La3BiSc2Al2O12 (P-4)

This crystal was built from La2ScAlO6 (I4/m; itself made from LaAlO3 by substitution) by replacing 25% of the La by Bi in an ordered pattern.

Structure relaxed by PBEsol in the program VASP. Relaxed separately: the machine-learned potential SevenNet-0.

Computing times, on virtual CPUs of a shared server
Method | k-points | One run
PBEsol (VASP) | 4×4×3 | 6.6 min on 1 CPU
SevenNet-0 | n/a | 1 s on 1 CPU
One run is the wall time to compute the 20-atom cell from scratch, at fixed geometry with those k-points, plus any analysis of its bands, orbitals and charges, which differs between methods.

A machine-learned potential finds that this structure, once disturbed, distorts and gains at least 19 meV per atom. Spin-orbit coupling is left out of the properties listed below, though the crystal holds Bi.

data_La3BiSc2Al2O12
_symmetry_space_group_name_H-M 'P-4'
_symmetry_Int_Tables_number 81
_cell_length_a 5.488
_cell_length_b 5.488
_cell_length_c 7.85
_cell_angle_alpha 90
_cell_angle_beta 90
_cell_angle_gamma 90
loop_
_atom_site_label
_atom_site_fract_x
_atom_site_fract_y
_atom_site_fract_z
O1 0.3184 0.297 0.2488
O2 0.1811 0.2013 0.7481
O3 0.5 0 0.4906
O4 0.5 0 0.0111
Al1 0.5 0 0.2502
Sc1 0 0.5 0.2484
Bi1 0.5 0.5 0
La1 0 0 0.5
La2 0 0 0
La3 0.5 0.5 0.5

La has 8 O at 2.45 to 2.75 Å; Sc has 6 O at 2.04 to 2.07 Å; Al has 6 O at 1.88 to 1.92 Å.

Property | Method and value
Band gap (eV) | PBEsol gives 2.97
Formation energy (eV/atom) | PBEsol gives −3.210, SevenNet-0 gives −3.119
Volume per atom (Å³) | PBEsol gives 11.82, SevenNet-0 gives 12.19
Harmonic-mean electron mass (m_e) | PBEsol gives 0.649

In PBEsol the gap is indirect; the valence edge is mainly O p; the conduction edge is mainly Bi p and O p.

At 0 K, SevenNet-0 finds it unstable, with imaginary vibration at the zone centre (down to 160i cm⁻¹).